Computed properties of LaWN3 (Pmc21)

This crystal was built from YWN3 (Pmc21) by replacing Y by La.

We optimised the atoms and lattice with plane-wave r2SCAN in our DFT code, keeping the symmetry. We then ran the hybrid HSE06 (our DFT code) on the result. For comparison we relaxed it with PBEsol (our DFT code).

Computing times, on virtual CPUs of a shared AMD EPYC server
Method | k-points | One run
r2SCAN (our DFT code) | 8×5×5 | 68 s on 1 CPU
PBEsol (our DFT code) | 8×5×5 | 44 s on 1 CPU
r2SCAN (our DFT code, second run) | 8×5×5 | 34 s on 1 CPU
mTASK (VASP) | 8×5×5 | not given
HSE06 (our DFT code) | 4×3×3 | 62 s on 1 CPU
HISS (our DFT code) | 4×3×3 | 69 s on 1 CPU
One run is the wall time to compute the 10-atom cell from scratch, at fixed geometry with those k-points, plus any analysis of its bands, orbitals and charges, which differs between methods.

Spin-orbit coupling is left out of the properties listed below, though the crystal holds W.

data_LaWN3
_symmetry_space_group_name_H-M 'Pmc21'
_symmetry_Int_Tables_number 26
_cell_length_a 3.955
_cell_length_b 5.684
_cell_length_c 5.81
_cell_angle_alpha 90
_cell_angle_beta 90
_cell_angle_gamma 90
loop_
_atom_site_label
_atom_site_fract_x
_atom_site_fract_y
_atom_site_fract_z
N1 0 0.252 0.3979
N2 0.5 0.0356 0.6916
N3 0.5 0.4647 0.1254
La1 0 0.2393 0.9637
W1 0.5 0.2581 0.4595

W has 6 N at 1.85 to 2.28 Å.

Property | Method and value
Band gap (eV) | r2SCAN gives 0.65, HSE06 gives 1.14, PBEsol gives 0.13
Formation energy (eV/atom) | r2SCAN gives −1.210, PBEsol gives −1.131
Volume per atom (Å³) | r2SCAN gives 13.06, PBEsol gives 12.69
Harmonic-mean electron mass (m_e) | r2SCAN gives 0.354
Harmonic-mean hole mass (m_e) | r2SCAN gives 0.78
Mean electronic permittivity | r2SCAN gives 11.23

In r2SCAN the gap is indirect; the valence edge is mainly N p; the conduction edge is mainly W d and N p. The hybrid HISS in our DFT code disagrees on the band gap, giving 1.46 eV.

A sample of this composition has been made, with a cell that fits R3c (Talley et al., 2021).

At 0 K, r2SCAN finds it unstable, with imaginary vibration at the zone centre (down to 63i cm⁻¹).